Relaxed structures: CsMn2P2

The amount of As in CsMn2P2 was varied, by putting it in place of one P atom in cells of 25 and 10 atoms. In each cell the atoms and the lattice relaxed.

As substituting for P in CsMn2P2 (I4/mmm), 10% As, spin-polarized, relaxed in PBEsol (VASP):
{"group": "I4", "cell": {"a": 8.4, "c": 14.553}, "sites": [["As", "2a", 0, 0, 0.8542], ["Cs", "2a", 0, 0, 0.201], ["Cs", "8c", 0.1013, 0.3029, 0.6986], ["Mn", "4b", 0, 0.5, 0.4505], ["Mn", "8c", 0.0996, 0.7998, 0.4506], ["Mn", "8c", 0.1007, 0.7989, 0.9515], ["P", "2a", 0, 0, 0.5354], ["P", "8c", 0.1, 0.3001, 0.0357], ["P", "8c", 0.1004, 0.3001, 0.3657]]}

As substituting for P in CsMn2P2 (I4/mmm), 25% As, spin-polarized, relaxed in PBEsol (VASP):
10
Lattice="3.766 3.766 0 3.7657 -3.7657 0 -1.883 -1.883 -7.3279" pbc="T T T"
As 3.766 0 -5.039
P 0 0 -4.873
Mn 3.767 -1.894 -3.63
Mn 1.872 0.002 -3.63
Mn 5.66 -0.001 -3.63
Mn 3.764 1.894 -3.63
P 1.883 -1.883 -2.408
P 1.883 1.883 -2.401
Cs 0 0 -0.037
Cs 3.766 0 -0.035
